Computed properties of VW3Si4 (Pmm2)

This crystal was derived from ZrTi3Si4 (Pmm2; itself made from TiSi by substitution) by replacing Ti by W, then replacing Zr by V.

VASP relaxed the cell in PBEsol, with PBE PAW potentials (Si, V_sv, W_sv), a 500 eV cutoff, Gaussian smearing of 0.1 eV. A copy was also relaxed with the machine-learned potential PET-OMAD-S.

Computing times, on virtual CPUs of a shared server
Method | k-points | One run
PBEsol (VASP) | 13×5×8 | 3.9 min on 2 CPUs
PET-OMAD-S | n/a | under 1 s on 1 CPU
One run is the wall time to compute the 8-atom cell from scratch, at fixed geometry with those k-points, plus any analysis of its bands, orbitals and charges, which differs between methods.

The density of states is a broadened average over interpolated bands, and can be 20% or more from the value at the Fermi level itself.

Property | Method and value
Formation energy (eV/atom) | PBEsol gives −0.185, PET-OMAD-S gives −0.188
Volume per atom (Å³) | PBEsol gives 14.29, PET-OMAD-S gives 14.21
Bulk modulus (GPa) | PET-OMAD-S gives 204
Density of states at E_F (states/eV per atom) | PBEsol gives 0.48

It has no band gap in PBEsol, and the states at the Fermi level are mainly W d and V d.

At 0 K, PET-OMAD-S finds no imaginary vibration in a supercell of 64 atoms.

data_VW3Si4
_symmetry_space_group_name_H-M 'Pmm2'
_symmetry_Int_Tables_number 25
_cell_length_a 3.045
_cell_length_b 7.186
_cell_length_c 5.223
_cell_angle_alpha 90
_cell_angle_beta 90
_cell_angle_gamma 90
loop_
_atom_site_label
_atom_site_fract_x
_atom_site_fract_y
_atom_site_fract_z
Si1 0 0.2475 0.6399
Si2 0.5 0.2461 0.1266
W1 0 0.5 0.9698
W2 0.5 0.5 0.4666
W3 0.5 0 0.4681
V1 0 0 0.9684